Tetragonal Zr2InBiTe2 from first principles

This crystal was derived from Zr2GaBiTe2 (P-4m2; itself made from ZrSnTe by substitution) by replacing Ga by In.

The geometry is from PBEsol (VASP, 450 eV cutoff) under symmetry constraints. Values from the machine-learned potential MACE-MPA-0 follow a separate relaxation.

Computing times, on virtual CPUs of a shared server
Method | k-points | One run
PBEsol (VASP) | 9×9×4 | not given
MS2 (GPAW) | 9×9×4 | 3 min on 4 CPUs
MACE-MPA-0 | n/a | under 1 s on 1 CPU
One run is the wall time to compute the 6-atom cell from scratch, at fixed geometry with those k-points, plus any analysis of its bands, orbitals and charges, which differs between methods.

The density of states is a broadened average over interpolated bands, and can be 20% or more from the value at the Fermi level itself.

The crystal is tetragonal (P-4m2). Its primitive cell in fractional coordinates:
a, b, c = 4.103, 4.103, 8.702 Å; α, β, γ = 90°, 90°, 90°
In 0.5 0.5 0
Zr 0.5 0 0.2692
Zr 0 0.5 0.7308
Te 0.5 0 0.6191
Te 0 0.5 0.3809
Bi 0 0 0

At 0 K, MACE-MPA-0 finds no imaginary vibration in a supercell of 24 atoms.

Formation energy (eV/atom): PBEsol gives −0.632, MACE-MPA-0 gives −0.561
Volume per atom (Å³): PBEsol gives 24.42, MACE-MPA-0 gives 25.35
Bulk modulus (GPa): MACE-MPA-0 gives 84
Density of states at E_F (states/eV per atom): PBEsol gives 0.24

It has no band gap in PBEsol, and the states at the Fermi level are mainly Zr d. With 11×11×5 k-points in place of 9×9×4, PBEsol gives a density of states at E_F of 0.27 states/eV per atom.